Relaxed structures: Zn4SSePo2

A uniaxial stress strained Zn4SSePo2 along [110]. Positive strain is tensile. Indices refer to the conventional cell of the ordered crystal (I-42m). On the tetragonal axes of the simpler crystal in which S and Se aren't told apart, [110] is of the type <100>. The atoms and the rest of the lattice relaxed, so that the only stress is the imposed one.

Zn4SSePo2 (I-42m), relaxed in HSE06 (VASP):
{"group": "I-42m", "cell": {"a": 5.957, "c": 11.901}, "sites": [["Po", "4d", 0, 0.5, 0.25], ["S", "2b", 0, 0, 0.5], ["Se", "2a", 0, 0, 0], ["Zn", "8i", 0.2413, 0.2413, 0.6087]]}

Zn4SSePo2 (I-42m), +1% uniaxial strain along [110], relaxed in HSE06 (VASP):
{"group": "Fmm2", "cell": {"a": 8.421, "b": 8.503, "c": 11.846}, "sites": [["Po", "8b", 0.25, 0.25, 0.2496], ["S", "4a", 0, 0, 0.4998], ["Se", "4a", 0, 0, 0.9996], ["Zn", "8c", 0, 0.2411, 0.3917], ["Zn", "8d", 0.2414, 0, 0.609]]}

Zn4SSePo2 (I-42m), +1% uniaxial strain along [110], relaxed in PBEsol (VASP):
{"group": "Fmm2", "cell": {"a": 8.328, "b": 8.413, "c": 11.699}, "sites": [["Po", "8b", 0.25, 0.25, 0.2496], ["S", "4a", 0, 0, 0.4997], ["Se", "4a", 0, 0, 0.9995], ["Zn", "8c", 0, 0.2405, 0.3924], ["Zn", "8d", 0.2409, 0, 0.6084]]}

Zn4SSePo2 (I-42m), +1% uniaxial strain along [110], relaxed in r2SCAN (VASP):
{"group": "Fmm2", "cell": {"a": 8.386, "b": 8.47, "c": 11.756}, "sites": [["Po", "8b", 0.25, 0.25, 0.2496], ["S", "4a", 0, 0, 0.4998], ["Se", "4a", 0, 0, 0.9995], ["Zn", "8c", 0, 0.2408, 0.3922], ["Zn", "8d", 0.2412, 0, 0.6085]]}

Zn4SSePo2 (I-42m), +2% uniaxial strain along [110], relaxed in HSE06 (VASP):
{"group": "Fmm2", "cell": {"a": 8.427, "b": 8.587, "c": 11.771}, "sites": [["Po", "8b", 0.25, 0.25, 0.2492], ["S", "4a", 0, 0, 0.4997], ["Se", "4a", 0, 0, 0.999], ["Zn", "8c", 0, 0.2408, 0.3921], ["Zn", "8d", 0.2416, 0, 0.6093]]}

Zn4SSePo2 (I-42m), +2% uniaxial strain along [110], relaxed in PBEsol (VASP):
{"group": "Fmm2", "cell": {"a": 8.325, "b": 8.496, "c": 11.631}, "sites": [["Po", "8b", 0.25, 0.25, 0.2492], ["S", "4a", 0, 0, 0.4995], ["Se", "4a", 0, 0, 0.9989], ["Zn", "8c", 0, 0.2404, 0.3929], ["Zn", "8d", 0.2411, 0, 0.6087]]}

Zn4SSePo2 (I-42m), +2% uniaxial strain along [110], relaxed in r2SCAN (VASP):
{"group": "Fmm2", "cell": {"a": 8.385, "b": 8.554, "c": 11.689}, "sites": [["Po", "8b", 0.25, 0.25, 0.2492], ["S", "4a", 0, 0, 0.4996], ["Se", "4a", 0, 0, 0.999], ["Zn", "8c", 0, 0.2404, 0.3925], ["Zn", "8d", 0.2415, 0, 0.6089]]}

Zn4SSePo2 (I-42m), +3% uniaxial strain along [110], relaxed in HSE06 (VASP):
{"group": "Fmm2", "cell": {"a": 8.426, "b": 8.671, "c": 11.706}, "sites": [["Po", "8b", 0.25, 0.25, 0.2488], ["S", "4a", 0, 0, 0.4994], ["Se", "4a", 0, 0, 0.9987], ["Zn", "8c", 0, 0.2406, 0.3925], ["Zn", "8d", 0.2417, 0, 0.6095]]}

Zn4SSePo2 (I-42m), +3% uniaxial strain along [110], relaxed in PBEsol (VASP):
{"group": "Fmm2", "cell": {"a": 8.323, "b": 8.579, "c": 11.566}, "sites": [["Po", "8b", 0.25, 0.25, 0.2487], ["S", "4a", 0, 0, 0.4993], ["Se", "4a", 0, 0, 0.9984], ["Zn", "8c", 0, 0.2401, 0.3933], ["Zn", "8d", 0.2414, 0, 0.6091]]}

Zn4SSePo2 (I-42m), +3% uniaxial strain along [110], relaxed in r2SCAN (VASP):
{"group": "Fmm2", "cell": {"a": 8.39, "b": 8.638, "c": 11.614}, "sites": [["Po", "8b", 0.25, 0.25, 0.2488], ["S", "4a", 0, 0, 0.4996], ["Se", "4a", 0, 0, 0.9984], ["Zn", "8c", 0, 0.2398, 0.393], ["Zn", "8d", 0.2419, 0, 0.6092]]}

Zn4SSePo2 (I-42m), +3% uniaxial strain along [110], other dimensions held, relaxed in HSE06 (VASP):
{"group": "Fmm2", "cell": {"a": 8.418, "b": 8.671, "c": 11.905}, "sites": [["Po", "8b", 0.25, 0.25, 0.2489], ["S", "4a", 0, 0, 0.4996], ["Se", "4a", 0, 0, 0.9987], ["Zn", "8c", 0, 0.2406, 0.3921], ["Zn", "8d", 0.2419, 0, 0.6098]]}

Zn4SSePo2 (I-42m), +3% uniaxial strain along [110], other dimensions held, relaxed in PBEsol (VASP):
{"group": "Fmm2", "cell": {"a": 8.329, "b": 8.579, "c": 11.769}, "sites": [["Po", "8b", 0.25, 0.25, 0.2488], ["S", "4a", 0, 0, 0.4994], ["Se", "4a", 0, 0, 0.9988], ["Zn", "8c", 0, 0.2402, 0.3928], ["Zn", "8d", 0.2412, 0, 0.6093]]}

Zn4SSePo2 (I-42m), +3% uniaxial strain along [110], other dimensions held, relaxed in r2SCAN (VASP):
{"group": "Fmm2", "cell": {"a": 8.386, "b": 8.638, "c": 11.822}, "sites": [["Po", "8b", 0.25, 0.25, 0.2489], ["S", "4a", 0, 0, 0.4996], ["Se", "4a", 0, 0, 0.9985], ["Zn", "8c", 0, 0.2397, 0.3925], ["Zn", "8d", 0.2417, 0, 0.6096]]}
